Relaxed structures: Ni7Si4

In Ni7Si4, every Ni atom was replaced by Co, Ru or Pt. Each began in the structure of Ni7Si4, and the atoms and the lattice relaxed within its symmetry.

Ni7Si4 (P-6m2), relaxed in PW91 (GPAW):
{"group": "P-6m2", "cell": {"a": 3.866, "c": 9.88}, "sites": [["Ni", "1f", "2/3", "1/3", 0.5], ["Ni", "2g", 0, 0, 0.1196], ["Ni", "2g", 0, 0, 0.3726], ["Ni", "2h", "1/3", "2/3", 0.2422], ["Si", "1c", "1/3", "2/3", 0], ["Si", "1d", "1/3", "2/3", 0.5], ["Si", "2i", "2/3", "1/3", 0.2452]]}

Ni7Si4 (P-6m2), relaxed in WC (SIESTA):
{"group": "P-6m2", "cell": {"a": 3.839, "c": 9.728}, "sites": [["Ni", "1f", "2/3", "1/3", 0.5], ["Ni", "2g", 0, 0, 0.1204], ["Ni", "2g", 0, 0, 0.373], ["Ni", "2h", "1/3", "2/3", 0.2447], ["Si", "1c", "1/3", "2/3", 0], ["Si", "1d", "1/3", "2/3", 0.5], ["Si", "2i", "2/3", "1/3", 0.2428]]}

Co7Si4 (P-6m2), spin-polarized, relaxed in PW91 (GPAW):
{"group": "P-6m2", "cell": {"a": 3.855, "c": 9.784}, "sites": [["Co", "1f", "2/3", "1/3", 0.5], ["Co", "2g", 0, 0, 0.1178], ["Co", "2g", 0, 0, 0.3715], ["Co", "2h", "1/3", "2/3", 0.2355], ["Si", "1c", "1/3", "2/3", 0], ["Si", "1d", "1/3", "2/3", 0.5], ["Si", "2i", "2/3", "1/3", 0.2559]]}

Co7Si4 (P-6m2), spin-polarized, relaxed in rSCAN (VASP) (doubtful):
{"group": "P-6m2", "cell": {"a": 3.822, "c": 9.78}, "sites": [["Co", "1f", "2/3", "1/3", 0.5], ["Co", "2g", 0, 0, 0.1162], ["Co", "2g", 0, 0, 0.3704], ["Co", "2h", "1/3", "2/3", 0.2299], ["Si", "1c", "1/3", "2/3", 0], ["Si", "1d", "1/3", "2/3", 0.5], ["Si", "2i", "2/3", "1/3", 0.2642]]}

Co7Si4 (P-6m2), spin-polarized, relaxed in WC (SIESTA):
{"group": "P-6m2", "cell": {"a": 3.825, "c": 9.622}, "sites": [["Co", "1f", "2/3", "1/3", 0.5], ["Co", "2g", 0, 0, 0.1188], ["Co", "2g", 0, 0, 0.372], ["Co", "2h", "1/3", "2/3", 0.2387], ["Si", "1c", "1/3", "2/3", 0], ["Si", "1d", "1/3", "2/3", 0.5], ["Si", "2i", "2/3", "1/3", 0.2523]]}

Ru7Si4 (P-6m2), unstable to distortion according to a learned potential, relaxed in PW91 (GPAW):
{"group": "P-6m2", "cell": {"a": 4.062, "c": 11.087}, "sites": [["Ru", "1f", "2/3", "1/3", 0.5], ["Ru", "2g", 0, 0, 0.1104], ["Ru", "2g", 0, 0, 0.3699], ["Ru", "2h", "1/3", "2/3", 0.2135], ["Si", "1c", "1/3", "2/3", 0], ["Si", "1d", "1/3", "2/3", 0.5], ["Si", "2i", "2/3", "1/3", 0.2758]]}

Ru7Si4 (P-6m2), unstable to distortion according to a learned potential, relaxed in rSCAN (VASP):
{"group": "P-6m2", "cell": {"a": 4.036, "c": 11.007}, "sites": [["Ru", "1f", "2/3", "1/3", 0.5], ["Ru", "2g", 0, 0, 0.11], ["Ru", "2g", 0, 0, 0.3698], ["Ru", "2h", "1/3", "2/3", 0.2131], ["Si", "1c", "1/3", "2/3", 0], ["Si", "1d", "1/3", "2/3", 0.5], ["Si", "2i", "2/3", "1/3", 0.2762]]}

Ru7Si4 (P-6m2), unstable to distortion according to a learned potential, relaxed in WC (SIESTA):
{"group": "P-6m2", "cell": {"a": 4.046, "c": 10.947}, "sites": [["Ru", "1f", "2/3", "1/3", 0.5], ["Ru", "2g", 0, 0, 0.1118], ["Ru", "2g", 0, 0, 0.3707], ["Ru", "2h", "1/3", "2/3", 0.2158], ["Si", "1c", "1/3", "2/3", 0], ["Si", "1d", "1/3", "2/3", 0.5], ["Si", "2i", "2/3", "1/3", 0.2742]]}

Pt7Si4 (P-6m2), unstable to distortion according to a learned potential, relaxed in PW91 (GPAW):
{"group": "P-6m2", "cell": {"a": 3.97, "c": 12.93}, "sites": [["Pt", "1f", "2/3", "1/3", 0.5], ["Pt", "2g", 0, 0, 0.0998], ["Pt", "2g", 0, 0, 0.365], ["Pt", "2h", "1/3", "2/3", 0.227], ["Si", "1c", "1/3", "2/3", 0], ["Si", "1d", "1/3", "2/3", 0.5], ["Si", "2i", "2/3", "1/3", 0.2722]]}

Pt7Si4 (P-6m2), unstable to distortion according to a learned potential, relaxed in rSCAN (VASP):
{"group": "P-6m2", "cell": {"a": 3.94, "c": 12.801}, "sites": [["Pt", "1f", "2/3", "1/3", 0.5], ["Pt", "2g", 0, 0, 0.1], ["Pt", "2g", 0, 0, 0.3649], ["Pt", "2h", "1/3", "2/3", 0.2279], ["Si", "1c", "1/3", "2/3", 0], ["Si", "1d", "1/3", "2/3", 0.5], ["Si", "2i", "2/3", "1/3", 0.2707]]}

Pt7Si4 (P-6m2), unstable to distortion according to a learned potential, relaxed in WC (SIESTA):
{"group": "P-6m2", "cell": {"a": 4.018, "c": 12.157}, "sites": [["Pt", "1f", "2/3", "1/3", 0.5], ["Pt", "2g", 0, 0, 0.1049], ["Pt", "2g", 0, 0, 0.3652], ["Pt", "2h", "1/3", "2/3", 0.2321], ["Si", "1c", "1/3", "2/3", 0], ["Si", "1d", "1/3", "2/3", 0.5], ["Si", "2i", "2/3", "1/3", 0.2661]]}

Ru7Si4 (P-6m2), held on the lattice of Ni7Si4, relaxed in PBE (VASP):
{"group": "P-6m2", "cell": {"a": 3.862, "c": 9.847}, "sites": [["Ru", "1f", "2/3", "1/3", 0.5], ["Ru", "2g", 0, 0, 0.1145], ["Ru", "2g", 0, 0, 0.3718], ["Ru", "2h", "1/3", "2/3", 0.2318], ["Si", "1c", "1/3", "2/3", 0], ["Si", "1d", "1/3", "2/3", 0.5], ["Si", "2i", "2/3", "1/3", 0.2531]]}

Ru7Si4 (P-6m2), held on the lattice of Ni7Si4, relaxed in PW91 (GPAW):
{"group": "P-6m2", "cell": {"a": 3.866, "c": 9.88}, "sites": [["Ru", "1f", "2/3", "1/3", 0.5], ["Ru", "2g", 0, 0, 0.1143], ["Ru", "2g", 0, 0, 0.3718], ["Ru", "2h", "1/3", "2/3", 0.2307], ["Si", "1c", "1/3", "2/3", 0], ["Si", "1d", "1/3", "2/3", 0.5], ["Si", "2i", "2/3", "1/3", 0.2542]]}

Ru7Si4 (P-6m2), held on the lattice of Ni7Si4, relaxed in rSCAN (VASP):
{"group": "P-6m2", "cell": {"a": 3.821, "c": 9.737}, "sites": [["Ru", "1f", "2/3", "1/3", 0.5], ["Ru", "2g", 0, 0, 0.1134], ["Ru", "2g", 0, 0, 0.3716], ["Ru", "2h", "1/3", "2/3", 0.2316], ["Si", "1c", "1/3", "2/3", 0], ["Si", "1d", "1/3", "2/3", 0.5], ["Si", "2i", "2/3", "1/3", 0.2523]]}

Ru7Si4 (P-6m2), held on the lattice of Ni7Si4, relaxed in WC (SIESTA):
{"group": "P-6m2", "cell": {"a": 3.839, "c": 9.727}, "sites": [["Ru", "1f", "2/3", "1/3", 0.5], ["Ru", "2g", 0, 0, 0.1153], ["Ru", "2g", 0, 0, 0.3722], ["Ru", "2h", "1/3", "2/3", 0.2358], ["Si", "1c", "1/3", "2/3", 0], ["Si", "1d", "1/3", "2/3", 0.5], ["Si", "2i", "2/3", "1/3", 0.2475]]}
